Relaxed structures: Mn3Pt4Ni4

Biaxial strain was applied to Mn3Pt4Ni4 in the (001) plane. Positive strain is tensile. Indices refer to the conventional cell of the ordered crystal (Immm). The atoms and the rest of the lattice relaxed, so that the only stress is the imposed one.

Mn3Pt4Ni4 (Immm), spin-polarized, not the ground state, relaxed in PBEsol:
{"group": "Immm", "cell": {"a": 2.695, "b": 3.53, "c": 29.385}, "sites": [["Mn", "2a", 0, 0, 0], ["Mn", "4i", 0, 0, 0.3639], ["Ni", "4i", 0, 0, 0.0947], ["Ni", "4i", 0, 0, 0.27], ["Pt", "4i", 0, 0, 0.1835], ["Pt", "4i", 0, 0, 0.4522]]}

Mn3Pt4Ni4 (Immm), -0.75% biaxial strain in the (001) plane, spin-polarized, not the ground state, relaxed in PBEsol:
{"group": "Immm", "cell": {"a": 2.674, "b": 3.504, "c": 29.581}, "sites": [["Mn", "2a", 0, 0, 0], ["Mn", "4i", 0, 0, 0.364], ["Ni", "4i", 0, 0, 0.095], ["Ni", "4i", 0, 0, 0.2698], ["Pt", "4i", 0, 0, 0.1835], ["Pt", "4i", 0, 0, 0.4522]]}

Mn3Pt4Ni4 (Immm), -1.5% biaxial strain in the (001) plane, spin-polarized, not the ground state, relaxed in PBEsol:
{"group": "Immm", "cell": {"a": 2.654, "b": 3.478, "c": 29.744}, "sites": [["Mn", "2a", 0, 0, 0], ["Mn", "4i", 0, 0, 0.364], ["Ni", "4i", 0, 0, 0.0952], ["Ni", "4i", 0, 0, 0.2698], ["Pt", "4i", 0, 0, 0.1835], ["Pt", "4i", 0, 0, 0.4522]]}

Mn3Pt4Ni4 (Immm), -2.25% biaxial strain in the (001) plane, spin-polarized, not the ground state, relaxed in PBEsol:
{"group": "Immm", "cell": {"a": 2.634, "b": 3.451, "c": 29.979}, "sites": [["Mn", "2a", 0, 0, 0], ["Mn", "4i", 0, 0, 0.3641], ["Ni", "4i", 0, 0, 0.0954], ["Ni", "4i", 0, 0, 0.2696], ["Pt", "4i", 0, 0, 0.1835], ["Pt", "4i", 0, 0, 0.4522]]}

Mn3Pt4Ni4 (Immm), -2.25% biaxial strain in the (001) plane, other dimensions held, spin-polarized, not the ground state, relaxed in PBEsol:
{"group": "Immm", "cell": {"a": 2.634, "b": 3.451, "c": 29.381}, "sites": [["Mn", "2a", 0, 0, 0], ["Mn", "4i", 0, 0, 0.3641], ["Ni", "4i", 0, 0, 0.095], ["Ni", "4i", 0, 0, 0.2699], ["Pt", "4i", 0, 0, 0.1833], ["Pt", "4i", 0, 0, 0.4523]]}
